Hexagonal NdFeAgSi3 from first principles

NdFeAgSi3 was derived from NdCoAuSi3 (P-6m2; itself made from NdNi2Al3 by substitution) by replacing Co by Fe, then replacing Au by Ag.

PBE: plane-wave DFT (VASP), gave the structure
PET-OMat-S: machine-learned potential, relaxed for itself
r2SCAN: meta-GGA DFT (VASP), at the PBE geometry

Computing times, on virtual CPUs of a shared server
Method | k-points | One run
PBE (VASP) | 9×9×10 | 3.1 min on 4 CPUs
r2SCAN (VASP) | 9×9×10 | 8.6 min on 4 CPUs
PET-OMat-S | n/a | under 1 s on 1 CPU
One run is the wall time to compute the 6-atom cell from scratch, at fixed geometry with those k-points, plus any analysis of its bands, orbitals and charges, which differs between methods.

The density of states is a broadened average over interpolated bands, and can be 20% or more from the value at the Fermi level itself. PBE: Without U the 4f levels lie too near the Fermi level. r2SCAN: Without U the 4f levels lie too near the Fermi level. The spins were started parallel, and another order may lie lower. The k-mesh alone can make changes of about 3% in the density of states, so its trend here is hardly resolved. A review of the runs doubts the density of states, as the average over energy may be far from the value at the Fermi level itself, and can even change the other way.

Hexagonal, P-6m2 (No. 187), with a = 5.345 Å, c = 3.992 Å
Si 3k (0.0247, 0.5124, 1/2)
Fe 1c (1/3, 2/3, 0)
Nd 1a (0, 0, 0)
Ag 1e (2/3, 1/3, 0)

Formation energy (eV/atom): PBE gives −0.222, PET-OMat-S gives −0.220
Spin moment per atom (μB): PBE gives 0.57, r2SCAN gives 0.80
Volume per atom (Å³): PBE gives 16.46, PET-OMat-S gives 16.57
Bulk modulus (GPa): PET-OMat-S gives 97
Density of states at E_F (states/eV per atom): PBE gives 1.27, r2SCAN gives 1.09

It has no band gap in PBE, and the states at the Fermi level are mainly Nd f and Fe d.

At 0 K, PET-OMat-S finds it unstable, with imaginary vibration in a supercell of 48 atoms (down to 44i cm⁻¹).